Relaxed structures: RhGa2Al6

In RhGa2Al6, every Rh atom was replaced by Mn, Fe or Ir. Each began in the structure of RhGa2Al6, and the atoms and the lattice relaxed within its symmetry.

RhGa2Al6 (P-62m), relaxed in WC (GPAW):
{"group": "P-62m", "cell": {"a": 6.94, "c": 3.555}, "sites": [["Al", "3f", 0, 0.6267, 0], ["Al", "3g", 0, 0.2588, 0.5], ["Ga", "2d", "1/3", "2/3", 0.5], ["Rh", "1a", 0, 0, 0]]}

RhGa2Al6 (P-62m), relaxed in mBEEF (VASP):
{"group": "P-62m", "cell": {"a": 6.883, "c": 3.541}, "sites": [["Al", "3f", 0, 0.6247, 0], ["Al", "3g", 0, 0.2577, 0.5], ["Ga", "2d", "1/3", "2/3", 0.5], ["Rh", "1a", 0, 0, 0]]}

RhGa2Al6 (P-62m), relaxed in HSE12s (our DFT code):
{"group": "P-62m", "cell": {"a": 6.938, "c": 3.527}, "sites": [["Al", "3f", 0, 0.6294, 0], ["Al", "3g", 0, 0.2583, 0.5], ["Ga", "2d", "1/3", "2/3", 0.5], ["Rh", "1a", 0, 0, 0]]}

MnGa2Al6 (P-62m), relaxed in WC (GPAW):
{"group": "P-62m", "cell": {"a": 7.137, "c": 3.202}, "sites": [["Al", "3f", 0, 0.6414, 0], ["Al", "3g", 0, 0.2598, 0.5], ["Ga", "2d", "1/3", "2/3", 0.5], ["Mn", "1a", 0, 0, 0]]}

FeGa2Al6 (P-62m), spin-polarized, relaxed in PBEsol (our DFT code):
{"group": "P-62m", "cell": {"a": 7.002, "c": 3.265}, "sites": [["Al", "3f", 0, 0.6373, 0], ["Al", "3g", 0, 0.2559, 0.5], ["Fe", "1a", 0, 0, 0], ["Ga", "2d", "1/3", "2/3", 0.5]]}

FeGa2Al6 (P-62m), spin-polarized, relaxed in WC (GPAW):
{"group": "P-62m", "cell": {"a": 7.038, "c": 3.289}, "sites": [["Al", "3f", 0, 0.6388, 0], ["Al", "3g", 0, 0.2547, 0.5], ["Fe", "1a", 0, 0, 0], ["Ga", "2d", "1/3", "2/3", 0.5]]}

FeGa2Al6 (P-62m), spin-polarized, relaxed in mBEEF (VASP):
{"group": "P-62m", "cell": {"a": 7.016, "c": 3.269}, "sites": [["Al", "3f", 0, 0.6368, 0], ["Al", "3g", 0, 0.2543, 0.5], ["Fe", "1a", 0, 0, 0], ["Ga", "2d", "1/3", "2/3", 0.5]]}

FeGa2Al6 (P-62m), spin-polarized, relaxed in HSE06 (our DFT code):
{"group": "P-62m", "cell": {"a": 7.044, "c": 3.285}, "sites": [["Al", "3f", 0, 0.6388, 0], ["Al", "3g", 0, 0.2539, 0.5], ["Fe", "1a", 0, 0, 0], ["Ga", "2d", "1/3", "2/3", 0.5]]}

FeGa2Al6 (P-62m), spin-polarized, relaxed in HSE12s (our DFT code) (doubtful):
{"group": "P-62m", "cell": {"a": 7.343, "c": 3.108}, "sites": [["Al", "3f", 0, 0.6336, 0], ["Al", "3g", 0, 0.2673, 0.5], ["Fe", "1a", 0, 0, 0], ["Ga", "2d", "1/3", "2/3", 0.5]]}

IrGa2Al6 (P-62m), relaxed in WC (GPAW):
{"group": "P-62m", "cell": {"a": 6.931, "c": 3.597}, "sites": [["Al", "3f", 0, 0.6273, 0], ["Al", "3g", 0, 0.2582, 0.5], ["Ga", "2d", "1/3", "2/3", 0.5], ["Ir", "1a", 0, 0, 0]]}

IrGa2Al6 (P-62m), relaxed in mBEEF (VASP):
{"group": "P-62m", "cell": {"a": 6.867, "c": 3.593}, "sites": [["Al", "3f", 0, 0.6258, 0], ["Al", "3g", 0, 0.2562, 0.5], ["Ga", "2d", "1/3", "2/3", 0.5], ["Ir", "1a", 0, 0, 0]]}
